Relaxed structures from a DFT study of β-Ga2O3 (C2/m) with Mo on 2.5% of the Ga sites (9.5×10²⁰ cm⁻³); periodic array of neutral dopants, site beside 6 O, at the undoped r2SCAN lattice

They can include metastable forms, forms that only their symmetry keeps from distorting, and reference structures, such as a clean host or a free molecule. Many lattices were held, and may come from another functional.

A doped cell (39 Ga, 1 Mo and 60 O atoms, net moment 3 μB), relaxed in r2SCAN on the undoped crystal's lattice:
100
Lattice="4.7396 7.5993 5.6432 -4.7396 7.5993 -5.6432 -2.7772 0 11.2817" pbc="T T T"
Ga -4.039 7.597 -3.977
O -3.573 7.594 -2.202
Ga -3.923 9.122 -1.05
Ga -3.933 6.079 -1.04
O -2.035 3.032 -0.357
O -2.036 6.079 -0.354
O -2.035 9.127 -0.357
O -2.038 12.161 -0.35
O -4.08 7.611 0.345
Ga -2.203 4.555 1.039
Ga -2.203 7.604 1.039
Ga -2.208 10.641 1.043
O -0.301 1.516 1.384
O -0.305 4.547 1.379
O -0.305 7.612 1.379
O -0.301 10.643 1.384
O -0.301 13.679 1.379
Ga 0.705 3.033 1.663
Ga 0.668 6.079 1.662
Ga -5.37 7.624 1.689
Ga 0.705 9.126 1.663
Ga 0.701 12.161 1.666
O -2.579 3.038 2.201
O -2.571 6.079 2.198
O -2.579 9.121 2.201
O -2.572 12.161 2.199
O 1.172 3.037 3.437
O 1.18 6.079 3.425
O 1.172 9.122 3.437
O 1.167 12.164 3.441
O -4.919 7.61 3.464
Ga -2.093 3.044 3.973
Ga -2.099 6.079 3.973
Ga -2.093 9.115 3.973
Ga -2.087 12.146 3.965
O -1.09 1.528 4.26
O -1.095 4.563 4.257
O -1.095 7.596 4.257
O -1.09 10.631 4.26
O -1.117 13.679 4.293
Ga 0.815 4.56 4.588
Ga -5.314 6.079 4.597
Ga 0.815 7.599 4.588
Ga -5.31 9.122 4.606
Ga 0.816 10.636 4.593
O -3.416 3.053 5.294
O -3.421 6.079 5.292
O 2.701 7.597 5.293
O -3.416 9.106 5.294
O -3.438 12.073 5.253
O 0.647 3.045 5.99
O 0.647 6.079 5.985
O -5.486 7.592 5.997
O 0.647 9.114 5.99
O 0.66 12.148 5.988
Ga -3.591 4.572 6.686
Ga 2.532 6.079 6.684
Ga -3.591 7.587 6.686
Ga 2.532 9.118 6.686
Ga -3.587 10.596 6.685
O -1.672 1.514 7.02
O -1.68 4.564 7.018
O -1.68 7.595 7.018
O -1.672 10.644 7.02
O -1.57 13.679 7.094
Ga -0.686 3.042 7.296
Ga -0.675 6.079 7.302
Ga -0.686 9.117 7.296
Ga -0.63 12.134 7.333
O -3.96 3.064 7.845
O -3.963 6.079 7.845
O 2.168 7.597 7.842
O -3.96 9.094 7.845
O -3.982 12.055 7.883
O -0.218 3.03 9.069
O -0.199 6.079 9.077
O -0.218 9.129 9.069
O -0.179 12.148 9.107
Ga -3.484 3.034 9.615
Ga -3.488 6.079 9.616
Ga 2.652 7.612 9.608
Ga -3.484 9.125 9.615
Ga -3.475 12.145 9.638
O -2.474 1.527 9.922
O -2.494 4.557 9.892
O -2.494 7.602 9.892
O -2.474 10.632 9.922
O -2.486 13.679 9.891
Ga -0.595 4.544 10.213
Ga -0.595 7.615 10.213
Ga -0.571 10.637 10.249
O 1.302 7.686 10.896
O -0.75 3.029 11.632
O -0.829 6.079 11.587
O -0.75 9.13 11.632
O -0.746 12.166 11.64
Mo 1.15 6.079 12.298
Ga 1.153 9.162 12.328
O 0.757 7.703 13.526
Ga 1.265 7.613 15.281
